Ti2TaAl3 (P2/m)

The starting structure is that of TiAl (P4/mmm), with 1/3 of the Ti replaced by Ta in one ordered arrangement.

PBEsol: plane-wave DFT (our DFT code), gave the structure
HSE06: hybrid DFT (our DFT code), relaxed for itself

Computing times, on virtual CPUs of a shared AMD EPYC server
Method | k-points | One run
PBEsol (our DFT code) | 8×13×6 | 29 s on 1 CPU
r2SCAN (our DFT code) | 8×13×6 | 70 s on 1 CPU
MS1 (VASP) | 8×13×6 | not given
HSE06 (our DFT code) | 7×11×5 | 35 s on 4 CPUs
HSE12+SOC (our DFT code) | 7×11×5 | 96 s on 12 CPUs
PBEsol+DMFT (w2dynamics) | 12×8×6 | not given
One run is the wall time to compute the 6-atom cell from scratch, at fixed geometry with those k-points, plus any analysis of its bands, orbitals and charges, which differs between methods. DMFT's k-points and times are for primitive cells, which can have fewer atoms, and one run covers its bands and all the iterations of its loop.

The plasma energy is the unscreened one, from the bands' slopes on the Fermi surface, which was sampled on a fine grid of its own, and not on the k-mesh. It is not the plasmon's energy, which is shifted by transitions between bands. Among metals that have been measured, Drude fits to optical data mostly come within 10% of such values for simple and noble metals. They are up to about 40% lower for transition metals and their compounds, and lower still for strongly correlated ones. The mean over directions is a root mean square. Spin-orbit coupling can matter with Ta: in tests on metals with 5d elements, it lowered the plasma energy by 5% typically and 17% at most. The resistivity is only the part that phonons cause in a perfect, ordered crystal, by the Boltzmann equation with harmonic phonons and no thermal expansion. In tests, half of 74 compounds measured 1.1 to 2 times r2SCAN's value, or 1.2 to 2.1 times PBEsol's, in part from their defects. A quarter measured more, carbides often several times as much, and a few about a third less than was computed. Spin-orbit coupling is left out, and can matter with Ta: in tests with Ta, W, Re, Ir and Pt, leaving it out put the resistivity 4 to 36% low. The mean over directions is the inverse of the mean conductivity, and is near a polycrystal's value. HSE06 tends to make a metal's bands too wide and its moments too large, so a GGA is often nearer to measurement.

data_Ti2TaAl3
_symmetry_space_group_name_H-M 'P2/m'
_symmetry_Int_Tables_number 10
_cell_length_a 4.939
_cell_length_b 2.803
_cell_length_c 6.916
_cell_angle_alpha 90
_cell_angle_beta 91.68
_cell_angle_gamma 90
loop_
_atom_site_label
_atom_site_fract_x
_atom_site_fract_y
_atom_site_fract_z
Al1 0 0 0
Al2 0.3299 0 0.3342
Ti1 0.1707 0.5 0.6665
Ta1 0.5 0.5 0

Property | PBEsol | HSE06
Formation energy (eV/atom) | −0.359 | −0.413
Volume per atom (Å³) | 15.95 | 16.20
Resistivity from phonons at 300 K (mean over directions), in μΩ cm | 21.9 | n/a
Drude plasma energy (mean over directions), in eV | 4.51 | n/a

It has no band gap in PBEsol, and the states at the Fermi level are mainly Ti d. It has none in HSE06 or HSE12+SOC either. The force field EAM disagrees on the volume per atom, giving 17.53 Å³. Dynamical mean-field theory (PBEsol+DMFT in w2dynamics; U = 3.7 eV and J = 0.57 eV on Ti d) describes the paramagnet at 600 K. Such results depend on U and J. The paramagnet is a Fermi liquid. It has a mass enhancement of 1.2 and no large unscreened d moment.

At 0 K, PBEsol finds no imaginary vibration in a supercell of 180 atoms.